Relaxed structures: ZrV2Te6

Sheets with different numbers of layers were taken from layered ZrV2Te6, stacked as in the bulk. Each sheet stands free in vacuum, and its atoms and in-plane lattice relaxed.

ZrV2Te6 (C2/m), spin-polarized, relaxed in rVV10:
{"group": "C2/m", "cell": {"a": 14.853, "b": 3.798, "c": 9.433, "beta": 107.56}, "sites": [["Te", "4i", 0.0211, 0, 0.3175], ["Te", "4i", 0.1511, 0.5, 0.0249], ["Te", "4i", 0.2014, 0.5, 0.6273], ["V", "4i", 0.1546, 0.5, 0.3168], ["Zr", "2a", 0, 0, 0]]}

A sheet of ZrV2Te6 (C2/m), 1 layer, spin-polarized, relaxed in r2SCAN+D3(BJ):
9
Lattice="9.7338 -0.1198 0 -0.7101 3.7715 0 0 0 16.671" pbc="T T F"
Te 0.784 2.1 6.535
Te 4.138 0.779 6.617
Te 6.799 3.233 6.605
Zr 0 0 8.335
V 6.14 1.156 8.313
V 2.884 2.496 8.358
Te 2.225 0.419 10.066
Te 8.24 1.551 10.136
Te 4.885 2.872 10.054

A sheet of ZrV2Te6 (C2/m), 1 layer, spin-polarized, relaxed in rVV10:
9
Lattice="9.9479 -0.0703 0 -0.7068 3.7537 0 0 0 16.671" pbc="T T F"
Te 0.825 2.099 6.512
Te 4.235 0.797 6.597
Te 6.97 3.256 6.585
Zr 0 0 8.335
V 6.278 1.182 8.306
V 2.963 2.501 8.365
Te 2.271 0.428 10.086
Te 5.006 2.886 10.074
Te 8.416 1.585 10.158

A sheet of ZrV2Te6 (C2/m), 2 layers, spin-polarized, relaxed in r2SCAN+D3(BJ):
18
Lattice="9.7669 -0.1183 0 -0.7118 3.7805 0 0 0 23.2985" pbc="T T F"
Te 0.756 2.1 6.472
Te 4.095 0.771 6.6
Te 6.744 3.227 6.559
Zr 8.997 3.651 8.246
V 6.107 1.15 8.288
V 2.84 2.492 8.346
Te 2.154 0.406 10.004
Te 8.237 1.551 10.042
Te 4.852 2.871 10.014
Te 4.119 0.776 13.295
Te 0.71 2.091 13.284
Te 7.092 3.293 13.257
V 0.167 0.031 15.011
V 2.722 2.47 14.952
Zr 6.332 1.192 15.052
Te 2.179 0.41 16.698
Te 8.585 1.617 16.74
Te 4.806 2.862 16.827

A sheet of ZrV2Te6 (C2/m), 2 layers, spin-polarized, relaxed in rVV10:
18
Lattice="10.001 -0.0628 0 -0.7077 3.7586 0 0 0 23.2985" pbc="T T F"
Te 0.818 2.1 6.412
Te 6.948 3.254 6.504
Te 4.216 0.794 6.557
V 6.279 1.182 8.248
Zr 9.248 3.687 8.21
V 2.94 2.5 8.329
Te 2.212 0.416 9.999
Te 8.451 1.591 10.034
Te 4.999 2.887 10.012
Te 4.22 0.794 13.299
Te 0.725 2.082 13.287
Te 7.273 3.315 13.264
V 2.783 2.47 14.97
V 0.152 0.029 15.051
Zr 6.477 1.22 15.088
Te 2.215 0.417 16.741
Te 8.776 1.653 16.795
Te 4.906 2.87 16.887
